Crystal record: Lu2CS (P63/mmc)

This crystal was modelled from Sc2CS (P63/mmc) by replacing Sc by Lu.

Method
Structure relaxed by PBEsol in our DFT code. Relaxed separately: the machine-learned potential PET-MAD-S 1.6, r2SCAN (our DFT code) and mBEEF (VASP).

Computing times, on virtual CPUs of a shared AMD EPYC server
Method | k-points | One run
PBEsol (our DFT code) | 12×12×3 | 29 s on 1 CPU
r2SCAN (our DFT code) | 12×12×3 | 46 s on 1 CPU
mBEEF (VASP) | 12×12×3 | not given
HSE06 (our DFT code) | 11×11×3 | 39 s on 8 CPUs
PET-MAD-S 1.6 | n/a | under 1 s on 1 CPU
One run is the wall time to compute the 8-atom cell from scratch, at fixed geometry with those k-points, plus any analysis of its bands, orbitals and charges, which differs between methods.

The formation energy's elemental references include diamond-cubic C and the S8 molecule. mBEEF is a meta-GGA that was fitted to molecules, solids and adsorption together. mBEEF typically makes a semiconductor's gap 0.5 eV too narrow. The density of states is a broadened average over interpolated bands, and can be 20% or more from the value at the Fermi level itself.

Structure
Hexagonal, P63/mmc (No. 194), with a = 3.558 Å, c = 12.365 Å
C 2a (0, 0, 0)
S 2c (1/3, 2/3, 1/4)
Lu 4f (2/3, 1/3, 0.1036)

Stability
At 0 K, PBEsol finds no imaginary vibration in a supercell of 256 atoms.

Properties
Band gap (eV): PBEsol gives 0.00, mBEEF gives 0.19
Formation energy (eV/atom): PBEsol gives −1.367, PET-MAD-S 1.6 gives −1.601, r2SCAN gives −1.588, mBEEF gives −1.439
Volume per atom (Å³): PBEsol gives 16.94, PET-MAD-S 1.6 gives 17.37, r2SCAN gives 17.48, mBEEF gives 17.44
Bulk modulus (GPa): PBEsol gives 119, PET-MAD-S 1.6 gives 113
Density of states at E_F (states/eV per atom): PBEsol gives 0.07
Shear modulus (GPa): PBEsol gives 91, PET-MAD-S 1.6 gives 94
Debye temperature from elasticity (K): PBEsol gives 393, PET-MAD-S 1.6 gives 400
Highest phonon at Γ (cm⁻¹): PBEsol gives 555, PET-MAD-S 1.6 gives 534

It has no band gap in PBEsol, and the states at the Fermi level are mainly Lu d and C p.